Relaxed structures: Co2GaAl

A uniaxial stress strained Co2GaAl along [110]. Positive strain is tensile. The atoms and the rest of the lattice relaxed, so that the only stress is the imposed one.

Co2GaAl (P4/mmm), relaxed in PBEsol (VASP):
{"group": "P4/mmm", "cell": {"a": 2.836, "c": 5.643}, "sites": [["Al", "1b", 0, 0, 0.5], ["Co", "2h", 0.5, 0.5, 0.2494], ["Ga", "1a", 0, 0, 0]]}

Co2GaAl (P4/mmm), +1% uniaxial strain along [110], relaxed in PBEsol (VASP):
{"group": "Cmmm", "cell": {"a": 4.009, "b": 4.05, "c": 5.615}, "sites": [["Al", "2d", 0, 0, 0.5], ["Co", "4l", 0, 0.5, 0.2492], ["Ga", "2a", 0, 0, 0]]}

Co2GaAl (P4/mmm), +2% uniaxial strain along [110], relaxed in PBEsol (VASP):
{"group": "Cmmm", "cell": {"a": 4.008, "b": 4.09, "c": 5.591}, "sites": [["Al", "2d", 0, 0, 0.5], ["Co", "4l", 0, 0.5, 0.249], ["Ga", "2a", 0, 0, 0]]}

Co2GaAl (P4/mmm), +3% uniaxial strain along [110], relaxed in PBEsol (VASP):
{"group": "Cmmm", "cell": {"a": 4.006, "b": 4.131, "c": 5.57}, "sites": [["Al", "2d", 0, 0, 0.5], ["Co", "4l", 0, 0.5, 0.2489], ["Ga", "2a", 0, 0, 0]]}

Co2GaAl (P4/mmm), +3% uniaxial strain along [110], other dimensions held, relaxed in PBEsol (VASP):
{"group": "Cmmm", "cell": {"a": 4.01, "b": 4.131, "c": 5.642}, "sites": [["Al", "2d", 0, 0, 0.5], ["Co", "4l", 0, 0.5, 0.2489], ["Ga", "2a", 0, 0, 0]]}
